Relaxed structures: Ti3VO8

In Ti3VO8, one O atom in 32 (site 4 of 4) was replaced by N, S or Cl. All runs used one cell of 48 atoms, in which the atoms and the lattice relaxed.

Ti3VO8 (P2/m), spin-polarized, relaxed in HSE06:
{"group": "P2/m", "cell": {"a": 4.54, "b": 2.952, "c": 9.083, "beta": 90.22}, "sites": [["O", "2m", 0.1929, 0, 0.9017], ["O", "2m", 0.1969, 0, 0.4036], ["O", "2n", 0.2945, 0.5, 0.6476], ["O", "2n", 0.3102, 0.5, 0.155], ["Ti", "1b", 0, 0.5, 0], ["Ti", "2m", 0.4966, 0, 0.2541], ["V", "1f", 0, 0.5, 0.5]]}

Ti3VO8 (P2/m), spin-polarized, relaxed in PBEsol:
{"group": "P2/m", "cell": {"a": 4.583, "b": 2.905, "c": 9.177, "beta": 90.24}, "sites": [["O", "2m", 0.192, 0, 0.4046], ["O", "2m", 0.1975, 0, 0.9023], ["O", "2n", 0.3019, 0.5, 0.649], ["O", "2n", 0.3026, 0.5, 0.1546], ["Ti", "1b", 0, 0.5, 0], ["Ti", "2m", 0.498, 0, 0.7485], ["V", "1f", 0, 0.5, 0.5]]}

Ti3VO8 (P2/m), spin-polarized, relaxed in r2SCAN:
{"group": "P2/m", "cell": {"a": 4.556, "b": 2.961, "c": 9.12, "beta": 90.21}, "sites": [["O", "2m", 0.1941, 0, 0.9015], ["O", "2m", 0.1977, 0, 0.4035], ["O", "2n", 0.2939, 0.5, 0.6475], ["O", "2n", 0.3089, 0.5, 0.1548], ["Ti", "1b", 0, 0.5, 0], ["Ti", "2m", 0.4963, 0, 0.2539], ["V", "1f", 0, 0.5, 0.5]]}

N substituting for O (site 4 of 4) in Ti3VO8 (P2/m), 1 in 32, spin-polarized, relaxed in HSE06:
48
Lattice="-4.5724 5.8998 0.0256 -4.5724 -5.8998 0.0256 4.5213 0 9.1042" pbc="T T T"
Ti -4.622 -4.425 0.143
O -5.478 -2.935 0.93
O -5.432 -0.012 0.937
O -0.906 -0.015 0.905
O -5.432 2.962 0.937
N -3.16 -4.425 1.433
O -3.152 -1.469 1.443
O -3.152 4.419 1.443
O -3.146 1.475 1.454
Ti -2.366 -3.015 2.315
Ti -2.351 -0.016 2.274
Ti -6.939 0.065 2.34
Ti -2.351 2.966 2.274
O -1.326 1.475 3.233
O -5.893 -1.534 3.298
O -1.321 -1.416 3.273
O -5.894 1.475 3.256
O -3.654 -2.975 3.735
O -3.666 -0.012 3.708
O 0.919 0.025 3.71
O -3.666 2.962 3.708
V -0.006 -1.458 4.449
V -4.578 -1.492 4.474
V -4.596 1.475 4.565
V -0.199 1.475 4.632
O -0.876 -2.944 5.446
O -0.858 0.123 5.44
O -0.858 2.827 5.44
O -5.449 -0.006 5.472
O -3.219 -1.477 5.946
O 1.353 -1.473 5.92
O -3.243 1.475 5.938
O 1.384 1.475 5.913
Ti -2.246 -2.973 6.746
Ti 2.326 0.023 6.72
Ti -2.5 -0.027 6.939
Ti -2.5 2.977 6.939
O -1.447 -4.425 7.718
O -1.447 -1.45 7.722
O -1.477 1.475 7.75
O -1.447 4.4 7.722
O 0.817 -2.949 8.224
O -3.756 -0.001 8.25
O 0.837 0.002 8.237
O 0.837 2.948 8.237
Ti -0.068 1.475 9
Ti -0.121 -1.395 9.123
Ti -0.121 4.345 9.123

N substituting for O (site 4 of 4) in Ti3VO8 (P2/m), 1 in 32, spin-polarized, relaxed in PBEsol:
48
Lattice="-4.5899 5.8359 -0.0185 -4.5899 -5.8359 -0.0185 4.627 0 9.1994" pbc="T T T"
Ti -4.572 -4.377 0.011
O -5.498 -2.909 0.895
O -5.456 -0.014 0.91
O -0.908 -0.009 0.914
O -5.456 2.932 0.91
N -3.186 -4.377 1.427
O -3.176 -1.456 1.431
O -3.178 1.459 1.446
O -3.176 4.374 1.431
Ti -2.339 -2.959 2.247
Ti -6.929 0.041 2.228
Ti -2.348 -0.014 2.234
Ti -2.348 2.932 2.234
O -5.896 -1.5 3.246
O -5.904 1.459 3.231
O -1.306 -1.418 3.265
O -1.314 1.459 3.252
O -3.639 -0.014 3.735
O -3.639 2.932 3.735
O -3.628 -2.913 3.758
O 0.962 -0.004 3.776
V -4.639 -1.478 4.472
V -0.049 -1.44 4.491
V -4.651 1.459 4.513
V -0.088 1.459 4.523
O -0.798 -2.914 5.499
O -5.388 -0.004 5.48
O -0.805 0.017 5.516
O -0.805 2.901 5.516
O -3.152 1.459 5.945
O -3.144 -1.466 5.96
O 1.446 -1.452 5.979
O 1.45 1.459 5.978
Ti -2.279 -2.948 6.848
Ti -2.34 -0.02 6.811
Ti -2.34 2.938 6.811
Ti 2.311 0.03 6.866
O -1.363 -4.377 7.771
O -1.36 -1.45 7.778
O -1.375 1.459 7.79
O -1.36 4.368 7.778
O 0.933 -2.913 8.285
O -3.657 -0.005 8.266
O 0.943 0.005 8.301
O 0.943 2.913 8.301
Ti -0.034 -1.451 9.103
Ti -0.073 1.459 9.094
Ti -0.034 4.369 9.103

N substituting for O (site 4 of 4) in Ti3VO8 (P2/m), 1 in 32, spin-polarized, relaxed in r2SCAN:
48
Lattice="-4.5871 5.9127 0.0112 -4.5871 -5.9127 0.0112 4.5648 0 9.1476" pbc="T T T"
Ti -4.629 -4.435 0.115
O -5.496 -2.94 0.921
O -5.448 -0.009 0.934
O -0.909 -0.016 0.91
O -5.448 2.965 0.934
N -3.17 -4.435 1.423
O -3.166 -1.479 1.439
O -3.162 1.478 1.449
O -3.166 4.435 1.439
Ti -2.36 -3.012 2.294
Ti -2.367 -0.018 2.271
Ti -6.948 0.056 2.305
Ti -2.367 2.974 2.271
O -1.329 1.478 3.245
O -5.903 -1.534 3.29
O -1.316 -1.422 3.279
O -5.9 1.478 3.251
O -3.65 -2.996 3.743
O -3.66 -0.015 3.719
O 0.937 0.04 3.732
O -3.66 2.972 3.719
V -4.593 -1.505 4.482
V -0.006 -1.451 4.471
V -4.624 1.478 4.551
V -0.181 1.478 4.619
O -0.852 -2.947 5.472
O -5.439 -0.01 5.483
O -0.848 0.111 5.477
O -0.848 2.845 5.477
O 1.383 -1.473 5.939
O -3.223 1.478 5.948
O 1.411 1.478 5.943
O -3.204 -1.484 5.95
Ti -2.247 -2.983 6.778
Ti 2.34 0.027 6.767
Ti -2.468 -0.022 6.916
Ti -2.468 2.979 6.916
O -1.417 -4.435 7.749
O -1.419 -1.452 7.749
O -1.419 4.409 7.749
O -1.447 1.478 7.776
O 0.853 -2.952 8.25
O -3.734 -0.004 8.262
O 0.879 0.001 8.264
O 0.879 2.955 8.264
Ti -0.056 1.478 9.034
Ti -0.097 -1.418 9.129
Ti -0.097 4.374 9.129

S substituting for O (site 4 of 4) in Ti3VO8 (P2/m), 1 in 32, spin-polarized, relaxed in HSE06:
48
Lattice="-4.63 5.9052 -0.0432 -4.63 -5.9052 -0.0432 4.7164 0 9.3093" pbc="T T T"
Ti -4.475 -1.515 0.085
Ti -4.475 4.467 0.085
O -5.607 -2.916 0.751
O -0.977 -0.036 0.795
O -5.437 -0.029 0.9
O -5.437 2.981 0.9
O -3.168 -1.478 1.406
O -3.158 1.476 1.392
O -3.168 4.43 1.406
S -3.379 -4.429 1.491
Ti -2.356 0.021 2.325
Ti -2.356 2.932 2.325
Ti -1.966 -2.918 2.407
Ti -6.596 -0.034 2.364
O -5.967 -1.601 3.189
O -1.337 -1.352 3.233
O -5.926 1.476 3.215
O -1.323 1.476 3.232
O -3.702 0.011 3.687
O -3.702 2.942 3.687
O -3.633 -2.804 3.826
O 0.997 -0.149 3.869
V -4.523 -1.559 4.543
V 0.107 -1.393 4.586
V -4.415 1.476 4.744
V -0.125 1.476 4.725
O -5.503 -0.022 5.438
O -0.873 -2.93 5.481
O -0.891 0.045 5.544
O -0.891 2.907 5.544
O 1.383 1.476 5.948
O -3.191 -1.434 6.024
O -3.241 1.476 5.976
O 1.439 -1.519 6.067
Ti -2.272 -2.912 6.709
Ti 2.358 -0.04 6.752
Ti -2.238 -0.08 7.046
Ti -2.238 3.032 7.046
O -1.48 -4.429 7.697
O -1.417 -1.487 7.781
O -1.417 4.439 7.781
O -1.384 1.476 7.879
O 0.899 -2.967 8.324
O -3.731 0.014 8.281
O 0.934 -0.002 8.347
O 0.934 2.954 8.347
Ti -0.255 -4.429 9.06
Ti 0.131 1.476 9.113

S substituting for O (site 4 of 4) in Ti3VO8 (P2/m), 1 in 32, spin-polarized, relaxed in PBEsol:
48
Lattice="-4.6332 5.8664 -0.0437 -4.6332 -5.8664 -0.0437 4.7207 0 9.3224" pbc="T T T"
Ti -4.486 -1.488 0.09
Ti -4.486 4.421 0.09
O -5.631 -2.894 0.761
O -0.998 -0.039 0.805
O -5.455 -0.026 0.899
O -5.455 2.959 0.899
O -3.181 -1.485 1.416
O -3.207 1.467 1.384
O -3.181 4.418 1.416
S -3.373 -4.4 1.461
Ti -2.344 0.031 2.328
Ti -2.344 2.903 2.328
Ti -1.984 -2.894 2.433
Ti -6.618 -0.039 2.389
O -5.958 -1.607 3.221
O -5.913 1.467 3.224
O -1.357 1.467 3.206
O -1.324 -1.326 3.265
O -3.724 -0.016 3.709
O -3.724 2.949 3.709
O -3.612 -2.855 3.803
O 1.021 -0.078 3.846
V -4.523 -1.582 4.561
V 0.11 -1.351 4.605
V -4.414 1.467 4.734
V -0.084 1.467 4.723
O -5.495 -0.005 5.436
O -0.862 -2.928 5.479
O -0.862 0.028 5.538
O -0.862 2.905 5.538
O 1.427 -1.519 6.04
O -3.206 -1.415 5.997
O -3.202 1.467 5.973
O 1.394 1.467 5.987
Ti -2.267 -2.897 6.719
Ti 2.366 -0.036 6.763
Ti -2.263 -0.064 7.07
Ti -2.263 2.997 7.07
O -1.479 -4.4 7.71
O -1.41 -1.48 7.789
O -1.41 4.414 7.789
O -1.38 1.467 7.882
O 0.894 -2.955 8.329
O -3.739 0.022 8.286
O 0.944 -0.013 8.352
O 0.944 2.946 8.352
Ti -0.27 -4.4 9.084
Ti 0.15 1.467 9.152

S substituting for O (site 4 of 4) in Ti3VO8 (P2/m), 1 in 32, spin-polarized, relaxed in r2SCAN:
48
Lattice="-4.642 5.9176 -0.0363 -4.642 -5.9176 -0.0363 4.7148 0 9.3229" pbc="T T T"
Ti -4.503 -1.509 0.083
Ti -4.503 4.468 0.083
O -5.637 -2.921 0.763
O -0.995 -0.037 0.799
O -5.458 -0.029 0.912
O -5.458 2.987 0.912
O -3.185 -1.487 1.411
O -3.192 1.479 1.389
O -3.185 4.446 1.411
S -3.384 -4.438 1.487
Ti -2.368 0.021 2.336
Ti -2.368 2.937 2.336
Ti -1.977 -2.921 2.425
Ti -6.619 -0.038 2.388
O -5.982 -1.615 3.214
O -5.935 1.479 3.241
O -1.34 1.479 3.233
O -1.34 -1.344 3.251
O -3.722 -0.002 3.704
O -3.722 2.961 3.704
O -3.626 -2.821 3.822
O 1.016 -0.137 3.859
V -4.538 -1.582 4.562
V 0.104 -1.376 4.598
V -4.435 1.479 4.75
V -0.13 1.479 4.75
O -0.877 -2.933 5.493
O -5.519 -0.026 5.457
O -0.894 0.038 5.555
O -0.894 2.921 5.555
O -3.212 -1.432 6.032
O -3.241 1.479 5.993
O 1.383 1.479 5.958
O 1.43 -1.527 6.068
Ti -2.275 -2.916 6.725
Ti 2.367 -0.043 6.762
Ti -2.273 -0.071 7.081
Ti -2.273 3.029 7.081
O -1.495 -4.438 7.716
O -1.423 -1.489 7.809
O -1.423 4.447 7.809
O -1.399 1.479 7.899
O 0.883 -2.976 8.336
O -3.759 0.017 8.3
O 0.929 -0.005 8.356
O 0.929 2.964 8.356
Ti -0.285 -4.438 9.099
Ti 0.14 1.479 9.144

Cl substituting for O (site 4 of 4) in Ti3VO8 (P2/m), 1 in 32, spin-polarized, relaxed in HSE06:
48
Lattice="-4.6155 5.9217 -0.1017 -4.6155 -5.9217 -0.1017 4.8191 0 9.3558" pbc="T T T"
Ti -4.437 -1.508 0.094
Ti -4.437 4.469 0.094
O -5.555 -2.952 0.689
O -5.431 -0.028 0.833
O -0.94 -0.009 0.791
O -5.431 2.989 0.833
Cl -3.243 -4.441 1.302
O -3.168 1.48 1.338
O -3.131 -1.499 1.378
O -3.131 4.46 1.378
Ti -2.273 0.064 2.255
Ti -2.273 2.897 2.255
Ti -6.638 -0.11 2.47
Ti -2.022 -2.851 2.572
O -5.861 -1.6 3.107
O -5.898 1.48 3.119
O -1.355 1.48 3.117
O -1.245 -1.361 3.209
O -3.656 -0.005 3.641
O -3.656 2.966 3.641
O -3.534 -2.892 3.704
O 1.081 -0.069 3.805
V -4.417 -1.479 4.62
V 0.066 1.48 4.586
V 0.198 -1.482 4.722
V -4.35 1.48 4.689
O -5.45 -0.004 5.354
O -0.834 -2.956 5.456
O -0.825 -0.043 5.49
O -0.825 3.004 5.49
O -3.166 -1.457 5.915
O -3.148 1.48 5.9
O 1.45 -1.504 6.017
O 1.461 1.48 6.052
Ti -2.267 -2.954 6.75
Ti -2.034 -0.056 6.939
Ti 2.348 -0.007 6.851
Ti -2.034 3.017 6.939
O -1.368 -4.441 7.667
O -1.368 -1.501 7.719
O -1.368 4.461 7.719
O -1.268 1.48 7.821
O -3.622 0.009 8.187
O 0.993 -2.97 8.289
O 1.037 -0.001 8.357
O 1.037 2.962 8.357
Ti -0.059 -4.441 8.911
Ti 0.161 1.48 9.238

Cl substituting for O (site 4 of 4) in Ti3VO8 (P2/m), 1 in 32, spin-polarized, relaxed in PBEsol:
48
Lattice="-4.6287 5.8543 -0.0816 -4.6287 -5.8543 -0.0816 4.7918 0 9.3683" pbc="T T T"
Ti -4.477 -1.487 0.096
Ti -4.477 4.414 0.096
O -5.59 -2.919 0.716
O -0.961 -0.008 0.797
O -5.46 -0.029 0.875
O -5.46 2.956 0.875
Cl -3.27 -4.391 1.316
O -3.155 -1.494 1.414
O -3.19 1.464 1.355
O -3.155 4.421 1.414
Ti -2.311 0.056 2.283
Ti -2.311 2.871 2.283
Ti -2.016 -2.823 2.541
Ti -6.645 -0.104 2.459
O -5.899 -1.601 3.162
O -1.271 -1.326 3.244
O -5.919 1.464 3.155
O -1.332 1.464 3.168
O -3.575 -2.914 3.741
O -3.677 0.009 3.669
O -3.677 2.918 3.669
O 1.054 -0.013 3.823
V -4.49 -1.501 4.605
V 0.031 1.464 4.624
V 0.139 -1.426 4.687
V -4.379 1.464 4.72
O -5.479 0.001 5.378
O -0.851 -2.928 5.459
O -0.811 0.028 5.52
O -0.811 2.899 5.52
O 1.477 -1.516 6.045
O -3.152 -1.411 5.964
O -3.159 1.464 5.957
O 1.429 1.464 6.037
Ti -2.293 -2.894 6.752
Ti 2.336 -0.033 6.833
Ti -2.138 -0.061 7.011
Ti -2.138 2.988 7.011
O -1.406 -4.391 7.699
O -1.358 -1.489 7.773
O -1.358 4.416 7.773
O -1.305 1.464 7.879
O -3.657 0.009 8.246
O 0.972 -2.936 8.328
O 1.006 -0.01 8.382
O 1.006 2.937 8.382
Ti -0.153 -4.391 8.976
Ti 0.142 1.464 9.213

Cl substituting for O (site 4 of 4) in Ti3VO8 (P2/m), 1 in 32, spin-polarized, relaxed in r2SCAN:
48
Lattice="-4.6315 5.9233 -0.0906 -4.6315 -5.9233 -0.0906 4.8129 0 9.3779" pbc="T T T"
Ti -4.476 -1.496 0.101
Ti -4.476 4.458 0.101
O -5.587 -2.952 0.699
O -0.955 -0.01 0.79
O -5.452 -0.033 0.861
O -5.452 2.995 0.861
Cl -3.234 -4.442 1.276
O -3.183 1.481 1.346
O -3.152 -1.508 1.403
O -3.152 4.469 1.403
Ti -2.323 0.064 2.298
Ti -2.323 2.898 2.298
Ti -6.656 -0.099 2.469
Ti -2.024 -2.862 2.56
O -5.89 -1.604 3.145
O -5.91 1.481 3.141
O -1.347 1.481 3.143
O -1.259 -1.358 3.235
O -3.562 -2.969 3.726
O -3.666 0.003 3.658
O -3.666 2.959 3.658
O 1.07 0.008 3.817
V -4.489 -1.533 4.602
V 0.143 -1.429 4.692
V -4.361 1.481 4.718
V 0.025 1.481 4.653
O -5.463 -0.013 5.377
O -0.832 -2.949 5.467
O -0.811 0.045 5.506
O -0.811 2.917 5.506
O -3.146 -1.446 5.946
O -3.161 1.481 5.947
O 1.485 -1.516 6.036
O 1.459 1.481 6.054
Ti -2.271 -2.933 6.735
Ti 2.361 -0.029 6.826
Ti -2.137 -0.064 7.028
Ti -2.137 3.026 7.028
O -1.383 -4.442 7.692
O -1.356 -1.491 7.764
O -1.356 4.452 7.764
O -1.294 1.481 7.867
O -3.65 0.007 8.225
O 0.982 -2.969 8.316
O 1.028 -0.004 8.384
O 1.028 2.966 8.384
Ti -0.155 -4.442 8.994
Ti 0.17 1.481 9.216
